Orthorhombic CsRbPdCl4 from first principles

CsRbPdCl4 was built from Cs2PdF4 (P4/mmm) by replacing 50% of the Cs by Rb in an ordered pattern, then replacing F by Cl.

Method
HSE06: hybrid DFT, gave the structure
r2SCAN: meta-GGA DFT, relaxed for itself
r2SCAN+SOC: meta-GGA DFT, relaxed for itself

Computing times, on virtual CPUs of a shared AMD EPYC server
Method | k-points | One run
HSE06 | 3×4×6 | 68 s on 2 CPUs
r2SCAN | 3×4×6 | 49 s on 1 CPU
r2SCAN+SOC | 3×4×6 | 76 s on 1 CPU
LC-ωPBE | 2×2×4 | 80 s on 1 CPU
One run is the wall time to compute the 7-atom cell from scratch, at fixed geometry with those k-points, plus any analysis of its bands, orbitals and charges, which differs between methods. Semilocal runs correct the energies, forces and stresses of LC-ωPBE for a coarse k-mesh, and a single run's time leaves them out.

Structure
The crystal is orthorhombic (Pmmm). Its primitive cell in POSCAR format:
CsRbPdCl4
1.0
7.6845 0 0
0 7.2988 0
0 0 4.5337
Cl Pd Rb Cs
4 1 1 1
Direct
0.2118 0.2252 0
0.7882 0.7748 0
0.7882 0.2252 0
0.2118 0.7748 0
0 0 0
0 0.5 0.5
0.5 0 0.5

Cs has 8 Cl at 3.57 Å; Rb has 8 Cl at 3.44 Å; Pd has 4 Cl at 2.31 Å.

Properties
Band gap (eV): HSE06 gives 3.37, r2SCAN gives 1.95, r2SCAN+SOC gives 1.86
Formation energy (eV/atom): HSE06 gives −1.576, r2SCAN gives −1.645, r2SCAN+SOC gives −1.645
Volume per atom (Å³): HSE06 gives 36.33, r2SCAN gives 35.19, r2SCAN+SOC gives 35.20

In HSE06 the gap is direct. LC-ωPBE typically makes a semiconductor's gap 4.5 eV too wide. The hybrid LC-ωPBE in a DFT program disagrees on the band gap, giving 8.93 eV.

Stability
At 0 K, HSE06 finds no imaginary vibration at the zone centre.